Relaxed structures: HfTi5C2N4

In HfTi5C2N4, one Ti atom in 20 (site 5 of 5) was replaced by Mn or Zr. All runs used one cell of 48 atoms, in which the atoms and the lattice relaxed.

HfTi5C2N4 (Pmm2), relaxed in r2SCAN:
{"group": "Pmm2", "cell": {"a": 3.062, "b": 4.314, "c": 9.189}, "sites": [["C", "1b", 0, 0.5, 0.9924], ["C", "1c", 0.5, 0, 0.8296], ["Hf", "1d", 0.5, 0.5, 0.166], ["N", "1b", 0, 0.5, 0.3427], ["N", "1b", 0, 0.5, 0.6625], ["N", "1c", 0.5, 0, 0.1725], ["N", "1c", 0.5, 0, 0.5008], ["Ti", "1a", 0, 0, 0.3437], ["Ti", "1a", 0, 0, 0.6666], ["Ti", "1a", 0, 0, 0.9898], ["Ti", "1d", 0.5, 0.5, 0.5039], ["Ti", "1d", 0.5, 0.5, 0.8296]]}

HfTi5C2N4 (Pmm2), relaxed in PBEsol:
{"group": "Pmm2", "cell": {"a": 3.04, "b": 4.288, "c": 9.122}, "sites": [["C", "1b", 0, 0.5, 0.9916], ["C", "1c", 0.5, 0, 0.8298], ["Hf", "1d", 0.5, 0.5, 0.1665], ["N", "1b", 0, 0.5, 0.3434], ["N", "1b", 0, 0.5, 0.6631], ["N", "1c", 0.5, 0, 0.1715], ["N", "1c", 0.5, 0, 0.5011], ["Ti", "1a", 0, 0, 0.3429], ["Ti", "1a", 0, 0, 0.666], ["Ti", "1a", 0, 0, 0.9913], ["Ti", "1d", 0.5, 0.5, 0.5041], ["Ti", "1d", 0.5, 0.5, 0.8288]]}

Mn substituting for Ti (site 5 of 5) in HfTi5C2N4 (Pmm2), 1 in 20, spin-polarized, relaxed in r2SCAN:
{"group": "Fmm2", "cell": {"a": 8.641, "b": 12.262, "c": 18.388}, "sites": [["C", "8b", 0.25, 0.25, 0.0036], ["C", "8c", 0, 0.1246, 0.5851], ["C", "8c", 0, 0.1247, 0.0854], ["C", "8d", 0.2498, 0, 0.5037], ["Hf", "16e", 0.2484, 0.1251, 0.4169], ["Mn", "4a", 0, 0, 0.3303], ["N", "8b", 0.25, 0.25, 0.1687], ["N", "8b", 0.25, 0.25, 0.3287], ["N", "8c", 0, 0.124, 0.9134], ["N", "8c", 0, 0.1246, 0.7496], ["N", "8c", 0, 0.1281, 0.2486], ["N", "8c", 0, 0.1295, 0.4166], ["N", "8d", 0.2434, 0, 0.8282], ["N", "8d", 0.2496, 0, 0.1687], ["Ti", "4a", 0, 0, 0.0048], ["Ti", "4a", 0, 0, 0.1673], ["Ti", "4a", 0, 0, 0.5056], ["Ti", "4a", 0, 0, 0.6672], ["Ti", "4a", 0, 0, 0.8288], ["Ti", "8c", 0, 0.2486, 0.6653], ["Ti", "8c", 0, 0.2496, 0.8271], ["Ti", "8c", 0, 0.2499, 0.005], ["Ti", "16e", 0.2489, 0.1255, 0.2478], ["Ti", "16e", 0.2495, 0.1249, 0.0855]]}

Mn substituting for Ti (site 5 of 5) in HfTi5C2N4 (Pmm2), 1 in 20, spin-polarized, relaxed in PBEsol:
{"group": "Fmm2", "cell": {"a": 8.582, "b": 12.162, "c": 18.243}, "sites": [["C", "8b", 0.25, 0.25, 0.0039], ["C", "8c", 0, 0.1248, 0.0854], ["C", "8c", 0, 0.1249, 0.5851], ["C", "8d", 0.2496, 0, 0.5041], ["Hf", "16e", 0.248, 0.1249, 0.4165], ["Mn", "4a", 0, 0, 0.3282], ["N", "8b", 0.25, 0.25, 0.1684], ["N", "8b", 0.25, 0.25, 0.3283], ["N", "8c", 0, 0.1242, 0.9139], ["N", "8c", 0, 0.1247, 0.7495], ["N", "8c", 0, 0.1266, 0.2494], ["N", "8c", 0, 0.128, 0.4164], ["N", "8d", 0.2452, 0, 0.8277], ["N", "8d", 0.2495, 0, 0.1685], ["Ti", "4a", 0, 0, 0.004], ["Ti", "4a", 0, 0, 0.1677], ["Ti", "4a", 0, 0, 0.5046], ["Ti", "4a", 0, 0, 0.6674], ["Ti", "4a", 0, 0, 0.8292], ["Ti", "8c", 0, 0.2487, 0.6659], ["Ti", "8c", 0, 0.2493, 0.0045], ["Ti", "8c", 0, 0.2498, 0.8279], ["Ti", "16e", 0.249, 0.1251, 0.2479], ["Ti", "16e", 0.2497, 0.1249, 0.0858]]}

Zr substituting for Ti (site 5 of 5) in HfTi5C2N4 (Pmm2), 1 in 20, relaxed in r2SCAN:
{"group": "Fmm2", "cell": {"a": 8.664, "b": 12.297, "c": 18.441}, "sites": [["C", "8b", 0.25, 0.25, 0.0042], ["C", "8c", 0, 0.1246, 0.585], ["C", "8c", 0, 0.1248, 0.0851], ["C", "8d", 0.2498, 0, 0.004], ["Hf", "16e", 0.2482, 0.1258, 0.918], ["N", "8b", 0.25, 0.25, 0.1684], ["N", "8b", 0.25, 0.25, 0.3287], ["N", "8c", 0, 0.1246, 0.7489], ["N", "8c", 0, 0.125, 0.9139], ["N", "8c", 0, 0.1281, 0.416], ["N", "8c", 0, 0.1287, 0.2476], ["N", "8d", 0.2445, 0, 0.829], ["N", "8d", 0.2499, 0, 0.1687], ["Ti", "4a", 0, 0, 0.0053], ["Ti", "4a", 0, 0, 0.1647], ["Ti", "4a", 0, 0, 0.5064], ["Ti", "4a", 0, 0, 0.6666], ["Ti", "4a", 0, 0, 0.8281], ["Ti", "8c", 0, 0.2475, 0.8277], ["Ti", "8c", 0, 0.2492, 0.5053], ["Ti", "8c", 0, 0.25, 0.1663], ["Ti", "16e", 0.2446, 0.1265, 0.7473], ["Ti", "16e", 0.2495, 0.1251, 0.0852], ["Zr", "4a", 0, 0, 0.3292]]}

Zr substituting for Ti (site 5 of 5) in HfTi5C2N4 (Pmm2), 1 in 20, relaxed in PBEsol:
{"group": "Fmm2", "cell": {"a": 8.607, "b": 12.206, "c": 18.307}, "sites": [["C", "8b", 0.25, 0.25, 0.0046], ["C", "8c", 0, 0.1245, 0.585], ["C", "8c", 0, 0.1248, 0.085], ["C", "8d", 0.2498, 0, 0.0044], ["Hf", "16e", 0.2484, 0.1257, 0.9177], ["N", "8b", 0.25, 0.25, 0.1681], ["N", "8b", 0.25, 0.25, 0.3284], ["N", "8c", 0, 0.1246, 0.7489], ["N", "8c", 0, 0.1249, 0.9144], ["N", "8c", 0, 0.1286, 0.4166], ["N", "8c", 0, 0.1288, 0.2472], ["N", "8d", 0.2438, 0, 0.8286], ["N", "8d", 0.25, 0, 0.1683], ["Ti", "4a", 0, 0, 0.0046], ["Ti", "4a", 0, 0, 0.1652], ["Ti", "4a", 0, 0, 0.5055], ["Ti", "4a", 0, 0, 0.6669], ["Ti", "4a", 0, 0, 0.8285], ["Ti", "8c", 0, 0.2476, 0.8282], ["Ti", "8c", 0, 0.2494, 0.5046], ["Ti", "8c", 0, 0.2497, 0.6665], ["Ti", "16e", 0.2465, 0.1263, 0.7472], ["Ti", "16e", 0.2496, 0.125, 0.0856], ["Zr", "4a", 0, 0, 0.3296]]}
